Relaxed structures: TaB2

In TaB2, every Ta atom was replaced by Fe or W. Each began in the structure of TaB2, and the atoms and the lattice relaxed within its symmetry.

TaB2 (P6/mmm), relaxed in BLYP (VASP):
{"group": "P6/mmm", "cell": {"a": 3.107, "c": 3.424}, "sites": [["B", "2d", "1/3", "2/3", 0.5], ["Ta", "1a", 0, 0, 0]]}

FeB2 (P6/mmm), spin-polarized, unstable to distortion according to a learned potential, relaxed in PBEsol (GPAW) (doubtful):
{"group": "P6/mmm", "cell": {"a": 3.032, "c": 2.678}, "sites": [["B", "2d", "1/3", "2/3", 0.5], ["Fe", "1a", 0, 0, 0]]}

FeB2 (P6/mmm), spin-polarized, unstable to distortion according to a learned potential, relaxed in BLYP (VASP) (doubtful: it relaxed to a cell whose proportions differ from the given one's by over 8%):
{"group": "P6/mmm", "cell": {"a": 2.969, "c": 3.028}, "sites": [["B", "2d", "1/3", "2/3", 0.5], ["Fe", "1a", 0, 0, 0]]}

WB2 (P6/mmm), unstable to distortion according to a learned potential, relaxed in PBEsol (GPAW):
{"group": "P6/mmm", "cell": {"a": 3.013, "c": 3.313}, "sites": [["B", "2d", "1/3", "2/3", 0.5], ["W", "1a", 0, 0, 0]]}

WB2 (P6/mmm), unstable to distortion according to a learned potential, relaxed in BLYP (VASP):
{"group": "P6/mmm", "cell": {"a": 3.014, "c": 3.508}, "sites": [["B", "2d", "1/3", "2/3", 0.5], ["W", "1a", 0, 0, 0]]}

FeB2 (P6/mmm), held on the lattice of TaB2, spin-polarized, relaxed in PBEsol (GPAW):
{"group": "P6/mmm", "cell": {"a": 3.089, "c": 3.287}, "sites": [["B", "2d", "1/3", "2/3", 0.5], ["Fe", "1a", 0, 0, 0]]}

FeB2 (P6/mmm), held on the lattice of TaB2, spin-polarized, relaxed in BLYP (VASP):
{"group": "P6/mmm", "cell": {"a": 3.107, "c": 3.424}, "sites": [["B", "2d", "1/3", "2/3", 0.5], ["Fe", "1a", 0, 0, 0]]}
